Relaxed structures: Ca2Cu2AsSb

Films of Ca2Cu2AsSb with (11-20) faces were cut to different thicknesses. Each has the bulk's composition, and bare surfaces. The in-plane lattice was held at the bulk's, and all atoms relaxed.

Ca2Cu2AsSb (P-6m2), relaxed in r2SCAN+rVV10:
{"group": "P-6m2", "cell": {"a": 4.292, "c": 8.018}, "sites": [["As", "1e", "2/3", "1/3", 0], ["Ca", "2g", 0, 0, 0.24], ["Cu", "1c", "1/3", "2/3", 0], ["Cu", "1f", "2/3", "1/3", 0.5], ["Sb", "1d", "1/3", "2/3", 0.5]]}

The (11-20) surface of Ca2Cu2AsSb (P-6m2), 4.3 Å film, relaxed in r2SCAN:
12
Lattice="8.0933 0 0 0 7.4562 0 0 0 15.1381" pbc="T T F"
Sb 4.047 1.37 6.222
Cu 0 0.97 6.616
As 0 6.067 6.63
Ca 1.968 3.789 6.739
Ca 6.125 3.789 6.739
Cu 4.047 6.383 6.758
Ca 1.968 0.061 8.399
Ca 6.125 0.061 8.399
Cu 4.047 2.655 8.38
As 0 2.339 8.508
Cu 0 4.698 8.522
Sb 4.047 5.098 8.916

The (11-20) surface of Ca2Cu2AsSb (P-6m2), 4.3 Å film, relaxed in PBEsol:
12
Lattice="7.948 0 0 0 7.4064 0 0 0 15.1381" pbc="T T F"
Sb 3.974 1.335 6.216
Cu 0 0.999 6.62
As 0 6.051 6.615
Ca 1.936 3.763 6.737
Ca 6.012 3.763 6.737
Cu 3.974 6.309 6.761
Ca 1.936 0.059 8.401
Ca 6.012 0.059 8.401
Cu 3.974 2.605 8.377
As 0 2.348 8.523
Cu 0 4.702 8.518
Sb 3.974 5.038 8.922

The (11-20) surface of Ca2Cu2AsSb (P-6m2), 4.3 Å film, relaxed in r2SCAN+rVV10:
12
Lattice="8.0179 0 0 0 7.4346 0 0 0 15.1381" pbc="T T F"
Sb 4.009 1.355 6.217
Cu 0 0.982 6.614
As 0 6.059 6.625
Ca 1.95 3.779 6.73
Ca 6.068 3.779 6.73
Cu 4.009 6.351 6.759
Ca 1.95 0.061 8.408
Ca 6.068 0.061 8.408
Cu 4.009 2.633 8.379
As 0 2.341 8.513
Cu 0 4.699 8.524
Sb 4.009 5.073 8.921

The (11-20) surface of Ca2Cu2AsSb (P-6m2), 6.4 Å film, relaxed in r2SCAN:
18
Lattice="8.0933 0 0 0 7.4562 0 0 0 17.2762" pbc="T T F"
Sb 4.047 1.49 6.192
As 0 6.02 6.468
Ca 1.919 3.772 6.634
Ca 6.175 3.772 6.634
Cu 4.047 6.541 6.714
Cu 0 0.867 6.874
Cu 4.047 2.313 8.638
As 0 2.516 8.638
Sb 4.047 4.898 8.638
Cu 0 5.043 8.638
Ca 2.019 7.435 8.638
Ca 6.074 7.435 8.638
Cu 0 0.867 10.402
Ca 1.919 3.772 10.643
Ca 6.175 3.772 10.643
Cu 4.047 6.541 10.562
As 0 6.02 10.808
Sb 4.047 1.49 11.084

The (11-20) surface of Ca2Cu2AsSb (P-6m2), 6.4 Å film, relaxed in PBEsol:
18
Lattice="7.948 0 0 0 7.4064 0 0 0 17.2762" pbc="T T F"
Sb 3.974 1.459 6.202
As 0 6.004 6.476
Ca 1.885 3.747 6.635
Ca 6.063 3.747 6.635
Cu 3.974 6.464 6.715
Cu 0 0.901 6.868
Cu 3.974 2.28 8.638
As 0 2.526 8.638
Sb 3.974 4.84 8.638
Cu 0 5.014 8.638
Ca 1.98 7.38 8.638
Ca 5.968 7.38 8.638
Cu 0 0.901 10.408
Ca 1.885 3.747 10.641
Ca 6.063 3.747 10.641
Cu 3.974 6.464 10.561
As 0 6.004 10.801
Sb 3.974 1.459 11.074

The (11-20) surface of Ca2Cu2AsSb (P-6m2), 6.4 Å film, relaxed in r2SCAN+rVV10:
18
Lattice="8.0179 0 0 0 7.4346 0 0 0 17.2762" pbc="T T F"
Sb 4.009 1.471 6.197
As 0 6.017 6.474
Ca 1.902 3.762 6.625
Ca 6.116 3.762 6.625
Cu 4.009 6.501 6.712
Cu 0 0.887 6.867
Cu 4.009 2.3 8.638
As 0 2.52 8.638
Sb 4.009 4.873 8.638
Cu 0 5.028 8.638
Ca 1.997 7.412 8.638
Ca 6.021 7.412 8.638
Cu 0 0.887 10.409
Cu 4.009 6.501 10.565
Ca 1.902 3.762 10.651
Ca 6.116 3.762 10.651
As 0 6.017 10.803
Sb 4.009 1.471 11.079

The (11-20) surface of Ca2Cu2AsSb (P-6m2), 8.6 Å film, relaxed in r2SCAN:
24
Lattice="8.0933 0 0 0 7.4562 0 0 0 19.4142" pbc="T T F"
Sb 4.047 1.463 6.164
As 0 6.049 6.625
Ca 1.923 3.778 6.655
Ca 6.17 3.778 6.655
Cu 4.047 6.52 6.68
Cu 0 0.933 6.804
Cu 4.047 2.399 8.538
As 0 2.497 8.595
Sb 4.047 4.948 8.625
Ca 1.976 7.435 8.604
Ca 6.118 7.435 8.604
Cu 0 4.96 8.759
Cu 0 1.232 10.656
Sb 4.047 1.22 10.79
Ca 1.976 3.707 10.81
Ca 6.118 3.707 10.81
As 0 6.225 10.819
Cu 4.047 6.127 10.876
Cu 0 4.661 12.61
Cu 4.047 2.792 12.734
Ca 1.923 0.05 12.759
Ca 6.17 0.05 12.759
As 0 2.321 12.79
Sb 4.047 5.191 13.25

The (11-20) surface of Ca2Cu2AsSb (P-6m2), 8.6 Å film, relaxed in PBEsol:
24
Lattice="7.948 0 0 0 7.4064 0 0 0 19.4142" pbc="T T F"
Sb 3.974 1.436 6.178
As 0 6.025 6.632
Ca 1.891 3.752 6.668
Ca 6.057 3.752 6.668
Cu 3.974 6.451 6.689
Cu 0 0.955 6.808
Cu 3.974 2.374 8.541
As 0 2.493 8.61
Sb 3.974 4.904 8.638
Ca 1.941 7.385 8.613
Ca 6.007 7.385 8.613
Cu 0 4.933 8.757
Cu 0 1.23 10.657
Sb 3.974 1.201 10.776
Ca 1.941 3.682 10.801
Ca 6.007 3.682 10.801
As 0 6.196 10.804
Cu 3.974 6.077 10.873
Cu 0 4.658 12.607
Ca 1.891 0.049 12.746
Ca 6.057 0.049 12.746
Cu 3.974 2.747 12.725
As 0 2.322 12.783
Sb 3.974 5.139 13.237

The (11-20) surface of Ca2Cu2AsSb (P-6m2), 8.6 Å film, relaxed in r2SCAN+rVV10:
24
Lattice="8.0179 0 0 0 7.4346 0 0 0 19.4142" pbc="T T F"
Sb 4.009 1.447 6.171
Ca 1.907 3.768 6.65
Ca 6.111 3.768 6.65
As 0 6.04 6.626
Cu 4.009 6.485 6.682
Cu 0 0.945 6.801
Cu 4.009 2.389 8.541
As 0 2.495 8.601
Sb 4.009 4.928 8.631
Ca 1.956 7.414 8.608
Ca 6.062 7.414 8.608
Cu 0 4.948 8.758
Cu 0 1.231 10.657
Sb 4.009 1.211 10.784
Ca 1.956 3.697 10.806
Ca 6.062 3.697 10.806
As 0 6.212 10.813
Cu 4.009 6.106 10.874
Cu 0 4.662 12.613
Cu 4.009 2.768 12.733
Ca 1.907 0.051 12.764
Ca 6.111 0.051 12.764
As 0 2.323 12.788
Sb 4.009 5.164 13.244
